Orthorhombic MnFe3Co2Ni2 from first principles

The starting structure is that of NiFe (P4/mmm), with 1/4 of the Fe replaced by Mn and 1/2 of the Ni replaced by Co in one ordered arrangement.

The geometry is from PBEsol (GPAW, 650 eV cutoff) under symmetry constraints. Single-point runs followed with r2SCAN (VASP). Values from the machine-learned potential MACE-MPA-0 follow a separate relaxation.

Computing times, on virtual CPUs of a shared Intel Xeon server
Method | k-points | One run
PBEsol (GPAW) | 16×7×7 | 12 min on 8 CPUs
r2SCAN (VASP) | 16×7×7 | not given
MACE-MPA-0 | n/a | under 1 s on 1 CPU
PBEsol+DMFT (w2dynamics) | 16×8×8 | not given
One run is the wall time to compute the 8-atom cell from scratch, at fixed geometry with those k-points, plus any analysis of its bands, orbitals and charges, which differs between methods. DMFT's k-points and times are for primitive cells, which can have fewer atoms, and one run covers its bands and all the iterations of its loop.

The formation energy's elemental references include antiferromagnetic fcc Mn. The density of states is a broadened average over interpolated bands, and can be 20% or more from the value at the Fermi level itself. The spins were started parallel, and another order may lie lower.

The crystal is orthorhombic (Amm2). Its primitive cell in extended XYZ format, in Å:
8
Lattice="2.4606 0 0 0 4.9255 3.5065 0 -4.9255 3.5065" pbc="T T T"
Mn 0 0 1.808
Fe 0 2.457 1.752
Fe 0 -2.457 1.752
Fe 0 0 5.238
Co 1.23 1.222 3.48
Co 1.23 -1.222 3.48
Ni 1.23 -3.714 3.517
Ni 1.23 3.714 3.517

At 0 K, MACE-MPA-0 finds no imaginary vibration in a supercell of 32 atoms.

Property | Method and value
Formation energy (eV/atom) | MACE-MPA-0 gives 0.003
Spin moment per atom (μB) | r2SCAN gives 2.01
Volume per atom (Å³) | MACE-MPA-0 gives 11.57
Bulk modulus (GPa) | MACE-MPA-0 gives 135
Density of states at E_F (states/eV per atom) | r2SCAN gives 0.81

The force field MEAM disagrees on the bulk modulus, giving 190 GPa. Dynamical mean-field theory (PBEsol+DMFT in w2dynamics; U = 7.3 eV and J = 0.88 eV on Co d; U = 6.6 eV and J = 0.82 eV on Fe d; U = 6 eV and J = 0.76 eV on Mn d; U = 8.5 eV and J = 0.93 eV on Ni d) describes the paramagnet at 600 K. Such results depend on U and J. The paramagnet is a bad metal, in which d electrons of Fe scatter too strongly to form quasiparticles, so it has no mass enhancement. It has unscreened d moments of up to 1.8 μB.